Relaxed structures: Cs2KRbCa4Sb4

A uniaxial stress strained Cs2KRbCa4Sb4 along [100]. Positive strain is tensile. Indices refer to the conventional cell of the ordered crystal (I4mm). On the tetragonal axes of the simpler crystal in which K and Rb aren't told apart, [100] is of the type <110>. The atoms and the rest of the lattice relaxed, so that the only stress is the imposed one.

Cs2KRbCa4Sb4 (I4mm), relaxed in vdW-DF-cx (SIESTA):
{"group": "I4mm", "cell": {"a": 7.563, "c": 17.154}, "sites": [["Ca", "8c", 0.2497, 0.2497, 0.8179], ["Cs", "4b", 0, 0.5, 0.0007], ["K", "2a", 0, 0, 0.1384], ["Rb", "2a", 0, 0, 0.6359], ["Sb", "2a", 0, 0, 0.4149], ["Sb", "2a", 0, 0, 0.9172], ["Sb", "4b", 0, 0.5, 0.2207]]}

Cs2KRbCa4Sb4 (I4mm), -0.5% uniaxial strain along [100], relaxed in r2SCAN (our DFT code):
{"group": "Imm2", "cell": {"a": 7.616, "b": 7.655, "c": 17.267}, "sites": [["Ca", "8e", 0.2497, 0.2503, 0.8178], ["Cs", "2a", 0, 0, 0.0015], ["Cs", "2a", 0, 0, 0.5015], ["K", "2b", 0, 0.5, 0.1386], ["Rb", "2b", 0, 0.5, 0.6352], ["Sb", "2a", 0, 0, 0.2224], ["Sb", "2a", 0, 0, 0.7224], ["Sb", "2b", 0, 0.5, 0.4127], ["Sb", "2b", 0, 0.5, 0.9154]]}

Cs2KRbCa4Sb4 (I4mm), -0.5% uniaxial strain along [100], relaxed in PBEsol (our DFT code):
{"group": "Imm2", "cell": {"a": 7.522, "b": 7.561, "c": 16.996}, "sites": [["Ca", "8e", 0.2497, 0.2503, 0.8179], ["Cs", "2a", 0, 0, 0.0008], ["Cs", "2a", 0, 0, 0.5008], ["K", "2b", 0, 0.5, 0.1384], ["Rb", "2b", 0, 0.5, 0.6357], ["Sb", "2a", 0, 0, 0.2212], ["Sb", "2a", 0, 0, 0.7211], ["Sb", "2b", 0, 0.5, 0.4143], ["Sb", "2b", 0, 0.5, 0.9168]]}

Cs2KRbCa4Sb4 (I4mm), -0.5% uniaxial strain along [100], relaxed in LDA (VASP):
{"group": "Imm2", "cell": {"a": 7.416, "b": 7.454, "c": 16.702}, "sites": [["Ca", "8e", 0.2496, 0.2504, 0.8179], ["Cs", "2a", 0, 0, 0.0006], ["Cs", "2a", 0, 0, 0.5006], ["K", "2b", 0, 0.5, 0.1383], ["Rb", "2b", 0, 0.5, 0.6356], ["Sb", "2a", 0, 0, 0.2203], ["Sb", "2a", 0, 0, 0.7203], ["Sb", "2b", 0, 0.5, 0.4152], ["Sb", "2b", 0, 0.5, 0.9181]]}

Cs2KRbCa4Sb4 (I4mm), -0.5% uniaxial strain along [100], relaxed in vdW-DF-cx (SIESTA):
{"group": "Imm2", "cell": {"a": 7.526, "b": 7.564, "c": 17.193}, "sites": [["Ca", "8e", 0.2497, 0.2503, 0.8179], ["Cs", "2a", 0, 0, 0.0009], ["Cs", "2a", 0, 0, 0.5009], ["K", "2b", 0, 0.5, 0.1385], ["Rb", "2b", 0, 0.5, 0.6357], ["Sb", "2a", 0, 0, 0.2204], ["Sb", "2a", 0, 0, 0.7204], ["Sb", "2b", 0, 0.5, 0.4151], ["Sb", "2b", 0, 0.5, 0.9174]]}

Cs2KRbCa4Sb4 (I4mm), -1% uniaxial strain along [100], relaxed in r2SCAN (our DFT code):
{"group": "Imm2", "cell": {"a": 7.578, "b": 7.656, "c": 17.306}, "sites": [["Ca", "8e", 0.2497, 0.2503, 0.8178], ["Cs", "2a", 0, 0, 0.0016], ["Cs", "2a", 0, 0, 0.5016], ["K", "2b", 0, 0.5, 0.1387], ["Rb", "2b", 0, 0.5, 0.6351], ["Sb", "2a", 0, 0, 0.2221], ["Sb", "2a", 0, 0, 0.7221], ["Sb", "2b", 0, 0.5, 0.4129], ["Sb", "2b", 0, 0.5, 0.9155]]}

Cs2KRbCa4Sb4 (I4mm), -1% uniaxial strain along [100], relaxed in PBEsol (our DFT code):
{"group": "Imm2", "cell": {"a": 7.485, "b": 7.562, "c": 17.035}, "sites": [["Ca", "8e", 0.2497, 0.2503, 0.8179], ["Cs", "2a", 0, 0, 0.0009], ["Cs", "2a", 0, 0, 0.5009], ["K", "2b", 0, 0.5, 0.1385], ["Rb", "2b", 0, 0.5, 0.6356], ["Sb", "2a", 0, 0, 0.2209], ["Sb", "2a", 0, 0, 0.7208], ["Sb", "2b", 0, 0.5, 0.4145], ["Sb", "2b", 0, 0.5, 0.917]]}

Cs2KRbCa4Sb4 (I4mm), -1% uniaxial strain along [100], relaxed in LDA (VASP):
{"group": "Imm2", "cell": {"a": 7.379, "b": 7.455, "c": 16.741}, "sites": [["Ca", "8e", 0.2496, 0.2504, 0.8179], ["Cs", "2a", 0, 0, 0.0008], ["Cs", "2a", 0, 0, 0.5008], ["K", "2b", 0, 0.5, 0.1383], ["Rb", "2b", 0, 0.5, 0.6355], ["Sb", "2a", 0, 0, 0.22], ["Sb", "2a", 0, 0, 0.72], ["Sb", "2b", 0, 0.5, 0.4155], ["Sb", "2b", 0, 0.5, 0.9183]]}

Cs2KRbCa4Sb4 (I4mm), -1% uniaxial strain along [100], relaxed in vdW-DF-cx (SIESTA):
{"group": "Imm2", "cell": {"a": 7.488, "b": 7.564, "c": 17.232}, "sites": [["Ca", "8e", 0.2497, 0.2503, 0.8179], ["Cs", "2a", 0, 0, 0.001], ["Cs", "2a", 0, 0, 0.501], ["K", "2b", 0, 0.5, 0.1385], ["Rb", "2b", 0, 0.5, 0.6356], ["Sb", "2a", 0, 0, 0.2202], ["Sb", "2a", 0, 0, 0.7201], ["Sb", "2b", 0, 0.5, 0.4153], ["Sb", "2b", 0, 0.5, 0.9175]]}

Cs2KRbCa4Sb4 (I4mm), -1.5% uniaxial strain along [100], relaxed in r2SCAN (our DFT code):
{"group": "Imm2", "cell": {"a": 7.54, "b": 7.658, "c": 17.345}, "sites": [["Ca", "8e", 0.2497, 0.2503, 0.8178], ["Cs", "2a", 0, 0, 0.0017], ["Cs", "2a", 0, 0, 0.5017], ["K", "2b", 0, 0.5, 0.1387], ["Rb", "2b", 0, 0.5, 0.6351], ["Sb", "2a", 0, 0, 0.2219], ["Sb", "2a", 0, 0, 0.7218], ["Sb", "2b", 0, 0.5, 0.4131], ["Sb", "2b", 0, 0.5, 0.9157]]}

Cs2KRbCa4Sb4 (I4mm), -1.5% uniaxial strain along [100], relaxed in PBEsol (our DFT code):
{"group": "Imm2", "cell": {"a": 7.447, "b": 7.563, "c": 17.074}, "sites": [["Ca", "8e", 0.2497, 0.2503, 0.8179], ["Cs", "2a", 0, 0, 0.0011], ["Cs", "2a", 0, 0, 0.5011], ["K", "2b", 0, 0.5, 0.1385], ["Rb", "2b", 0, 0.5, 0.6355], ["Sb", "2a", 0, 0, 0.2206], ["Sb", "2a", 0, 0, 0.7205], ["Sb", "2b", 0, 0.5, 0.4147], ["Sb", "2b", 0, 0.5, 0.9172]]}

Cs2KRbCa4Sb4 (I4mm), -1.5% uniaxial strain along [100], relaxed in LDA (VASP):
{"group": "Imm2", "cell": {"a": 7.342, "b": 7.456, "c": 16.78}, "sites": [["Ca", "8e", 0.2496, 0.2504, 0.8179], ["Cs", "2a", 0, 0, 0.0009], ["Cs", "2a", 0, 0, 0.5009], ["K", "2b", 0, 0.5, 0.1383], ["Rb", "2b", 0, 0.5, 0.6354], ["Sb", "2a", 0, 0, 0.2197], ["Sb", "2a", 0, 0, 0.7196], ["Sb", "2b", 0, 0.5, 0.4157], ["Sb", "2b", 0, 0.5, 0.9184]]}

Cs2KRbCa4Sb4 (I4mm), -1.5% uniaxial strain along [100], relaxed in vdW-DF-cx (SIESTA):
{"group": "Imm2", "cell": {"a": 7.45, "b": 7.565, "c": 17.272}, "sites": [["Ca", "8e", 0.2497, 0.2503, 0.8178], ["Cs", "2a", 0, 0, 0.0011], ["Cs", "2a", 0, 0, 0.5011], ["K", "2b", 0, 0.5, 0.1384], ["Rb", "2b", 0, 0.5, 0.6356], ["Sb", "2a", 0, 0, 0.2199], ["Sb", "2a", 0, 0, 0.7198], ["Sb", "2b", 0, 0.5, 0.4156], ["Sb", "2b", 0, 0.5, 0.9177]]}

Cs2KRbCa4Sb4 (I4mm), -1.5% uniaxial strain along [100], other dimensions held, relaxed in r2SCAN (our DFT code):
{"group": "Imm2", "cell": {"a": 7.54, "b": 7.655, "c": 17.229}, "sites": [["Ca", "8e", 0.2497, 0.2503, 0.8178], ["Cs", "2a", 0, 0, 0.0016], ["Cs", "2a", 0, 0, 0.5016], ["K", "2b", 0, 0.5, 0.1383], ["Rb", "2b", 0, 0.5, 0.635], ["Sb", "2a", 0, 0, 0.2218], ["Sb", "2a", 0, 0, 0.7217], ["Sb", "2b", 0, 0.5, 0.4133], ["Sb", "2b", 0, 0.5, 0.9161]]}

Cs2KRbCa4Sb4 (I4mm), -1.5% uniaxial strain along [100], other dimensions held, relaxed in PBEsol (our DFT code):
{"group": "Imm2", "cell": {"a": 7.447, "b": 7.56, "c": 16.958}, "sites": [["Ca", "8e", 0.2497, 0.2503, 0.8179], ["Cs", "2a", 0, 0, 0.001], ["Cs", "2a", 0, 0, 0.501], ["K", "2b", 0, 0.5, 0.1382], ["Rb", "2b", 0, 0.5, 0.6355], ["Sb", "2a", 0, 0, 0.2205], ["Sb", "2a", 0, 0, 0.7204], ["Sb", "2b", 0, 0.5, 0.415], ["Sb", "2b", 0, 0.5, 0.9175]]}

Cs2KRbCa4Sb4 (I4mm), -1.5% uniaxial strain along [100], other dimensions held, relaxed in LDA (VASP):
{"group": "Imm2", "cell": {"a": 7.342, "b": 7.454, "c": 16.663}, "sites": [["Ca", "8e", 0.2496, 0.2504, 0.8179], ["Cs", "2a", 0, 0, 0.0007], ["Cs", "2a", 0, 0, 0.5007], ["K", "2b", 0, 0.5, 0.1381], ["Rb", "2b", 0, 0.5, 0.6354], ["Sb", "2a", 0, 0, 0.2197], ["Sb", "2a", 0, 0, 0.7196], ["Sb", "2b", 0, 0.5, 0.4159], ["Sb", "2b", 0, 0.5, 0.9188]]}

Cs2KRbCa4Sb4 (I4mm), -1.5% uniaxial strain along [100], other dimensions held, relaxed in vdW-DF-cx (SIESTA):
{"group": "Imm2", "cell": {"a": 7.45, "b": 7.564, "c": 17.151}, "sites": [["Ca", "8e", 0.2497, 0.2503, 0.8179], ["Cs", "2a", 0, 0, 0.001], ["Cs", "2a", 0, 0, 0.501], ["K", "2b", 0, 0.5, 0.1381], ["Rb", "2b", 0, 0.5, 0.6356], ["Sb", "2a", 0, 0, 0.2198], ["Sb", "2a", 0, 0, 0.7197], ["Sb", "2b", 0, 0.5, 0.4158], ["Sb", "2b", 0, 0.5, 0.9181]]}
